Relaxed structures: MnFe2Si

In MnFe2Si, one Si atom in 8 was replaced by Mg, Cr or Pd. All runs used one cell of 32 atoms, in which the atoms and the lattice relaxed.

Mg substituting for Si in MnFe2Si (Fm-3m), 1 in 8, spin-polarized, relaxed in r2SCAN (doubtful):
{"group": "Fm-3m", "cell": {"a": 11.172}, "sites": [["Fe", "32f", 0.1237, 0.1237, 0.1237], ["Fe", "32f", 0.1309, 0.1309, 0.3691], ["Mg", "4b", 0, 0, 0.5], ["Mn", "8c", 0.25, 0.25, 0.25], ["Mn", "24e", 0, 0, 0.2536], ["Si", "4a", 0, 0, 0], ["Si", "24d", 0, 0.25, 0.25]]}

Mg substituting for Si in MnFe2Si (Fm-3m), 1 in 8, spin-polarized, relaxed in PBEsol:
{"group": "Fm-3m", "cell": {"a": 11.082}, "sites": [["Fe", "32f", 0.1241, 0.1241, 0.1241], ["Fe", "32f", 0.1302, 0.1302, 0.3698], ["Mg", "4b", 0, 0, 0.5], ["Mn", "8c", 0.25, 0.25, 0.25], ["Mn", "24e", 0, 0, 0.2518], ["Si", "4a", 0, 0, 0], ["Si", "24d", 0, 0.25, 0.25]]}

Cr substituting for Si in MnFe2Si (Fm-3m), 1 in 8, spin-polarized, relaxed in r2SCAN (doubtful):
{"group": "Fm-3m", "cell": {"a": 11.146}, "sites": [["Cr", "4b", 0, 0, 0.5], ["Fe", "32f", 0.1231, 0.1231, 0.1231], ["Fe", "32f", 0.1248, 0.1248, 0.3752], ["Mn", "8c", 0.25, 0.25, 0.25], ["Mn", "24e", 0, 0, 0.2523], ["Si", "4a", 0, 0, 0], ["Si", "24d", 0, 0.25, 0.25]]}

Cr substituting for Si in MnFe2Si (Fm-3m), 1 in 8, spin-polarized, relaxed in PBEsol:
{"group": "Fm-3m", "cell": {"a": 11.054}, "sites": [["Cr", "4b", 0, 0, 0.5], ["Fe", "32f", 0.1238, 0.1238, 0.1238], ["Fe", "32f", 0.1249, 0.1249, 0.3751], ["Mn", "8c", 0.25, 0.25, 0.25], ["Mn", "24e", 0, 0, 0.2514], ["Si", "4a", 0, 0, 0], ["Si", "24d", 0, 0.25, 0.25]]}

Pd substituting for Si in MnFe2Si (Fm-3m), 1 in 8, spin-polarized, relaxed in r2SCAN:
{"group": "Fm-3m", "cell": {"a": 11.341}, "sites": [["Fe", "32f", 0.1269, 0.1269, 0.1269], ["Fe", "32f", 0.1289, 0.1289, 0.3711], ["Mn", "8c", 0.25, 0.25, 0.25], ["Mn", "24e", 0, 0, 0.2474], ["Pd", "4b", 0, 0, 0.5], ["Si", "4a", 0, 0, 0], ["Si", "24d", 0, 0.25, 0.25]]}

Pd substituting for Si in MnFe2Si (Fm-3m), 1 in 8, spin-polarized, relaxed in PBEsol:
{"group": "Fm-3m", "cell": {"a": 11.081}, "sites": [["Fe", "32f", 0.1231, 0.1231, 0.1231], ["Fe", "32f", 0.1316, 0.1316, 0.3684], ["Mn", "8c", 0.25, 0.25, 0.25], ["Mn", "24e", 0, 0, 0.2551], ["Pd", "4b", 0, 0, 0.5], ["Si", "4a", 0, 0, 0], ["Si", "24d", 0, 0.25, 0.25]]}
